Relaxed structures: YNbO4

Films of YNbO4 with (100) faces were cut to different thicknesses. Each has the bulk's composition, and bare surfaces. Indices refer to the conventional cell of the ordered crystal (P21). The in-plane lattice was held at the bulk's, and all atoms relaxed.

The (100) surface of YNbO4 (P21), 5.1 Å film, relaxed in PBEsol (GPAW):
12
Lattice="5.1674 0 0 0 5.3284 0 0 0 17.6733" pbc="T T F"
O 4.139 1.646 6.695
O 4.137 4.402 6.694
Y 2.824 3.023 7.677
Nb 4.695 0.359 7.841
O 1.145 1.594 8.432
O 1.145 4.453 8.432
O 3.729 1.594 9.241
O 3.729 4.452 9.241
Nb 2.112 0.359 9.832
Y 0.24 3.023 9.996
O 1.554 1.644 10.979
O 1.555 4.4 10.978

The (100) surface of YNbO4 (P21), 10.2 Å film, relaxed in PBEsol (GPAW):
24
Lattice="5.1674 0 0 0 5.3284 0 0 0 22.7811" pbc="T T F"
O 4.009 4.544 6.608
O 4.438 1.801 6.807
Y 2.822 2.994 7.636
Nb 4.752 0.311 7.831
O 1.173 4.461 8.43
O 1.263 1.54 8.594
O 3.751 4.353 9.133
O 3.68 1.479 9.181
Nb 2.201 0.277 9.935
Y 0.122 2.923 9.979
O 1.814 3.938 10.829
O 0.98 1.083 11.137
O 3.563 0.353 11.644
O 4.398 2.826 11.952
Nb 4.785 1.16 12.846
Y 2.706 3.842 12.802
O 1.168 2.412 13.648
O 1.096 5.286 13.6
O 3.846 5.224 14.187
O 3.757 2.304 14.351
Nb 2.169 1.125 14.95
Y 0.238 3.77 15.145
O 1.854 4.964 15.975
O 1.425 2.22 16.174
